Monoclinic Hf3ZrN4Cl4 from first principles

The starting structure is that of HfNCl (R-3m), with 1/4 of the Hf replaced by Zr in one ordered arrangement.

Structure relaxed by PBE+D3(BJ) in the program VASP. Relaxed separately: the machine-learned potential SevenNet-l3i5+D3(BJ).

Computing times, on virtual CPUs of a shared server
Method | k-points | One run
PBE+D3(BJ) (VASP) | 7×4×7 | 5.3 min on 2 CPUs
SevenNet-l3i5+D3(BJ) | n/a | under 1 s on 1 CPU
One run is the wall time to compute the 12-atom cell from scratch, at fixed geometry with those k-points, plus any analysis of its bands, orbitals and charges, which differs between methods.

In PBE+D3(BJ), the conduction edge lies off the points of symmetry and was only roughly located, which at times puts the electron mass 10% or more off.

Property | PBE+D3(BJ) | SevenNet-l3i5+D3(BJ)
Band gap (eV) | 2.05 | n/a
Formation energy (eV/atom) | −1.981 | −1.991
Volume per atom (Å³) | 16.93 | 16.96
Bulk modulus (GPa) | n/a | 59
Harmonic-mean electron mass (m_e) | 0.941 | n/a
Harmonic-mean hole mass (m_e) | 0.98 | n/a

In PBE+D3(BJ) the gap is indirect; the valence edge is mainly N p and Cl p; the conduction edge is mainly Hf d and Zr d.

At 0 K, SevenNet-l3i5+D3(BJ) finds no imaginary vibration in a supercell of 48 atoms.

{"space_group": "Cm (No. 8)", "abc_angstrom": [18.483, 3.573, 6.189], "angles": [90, 96.4, 90], "sites": [["N", "2a", 0.2033, 0, 0.4012], ["N", "2a", 0.2964, 0, 0.1002], ["N", "2a", 0.7028, 0, 0.9009], ["N", "2a", 0.7962, 0, 0.5973], ["Cl", "2a", 0.919, 0, 0.3093], ["Cl", "2a", 0.5813, 0, 0.194], ["Cl", "2a", 0.4193, 0, 0.8032], ["Cl", "2a", 0.0813, 0, 0.6937], ["Zr", "2a", 0.8214, 0, 0.9402], ["Hf", "2a", 0.3207, 0, 0.4405], ["Hf", "2a", 0.1792, 0, 0.0599], ["Hf", "2a", 0.6791, 0, 0.5596]]}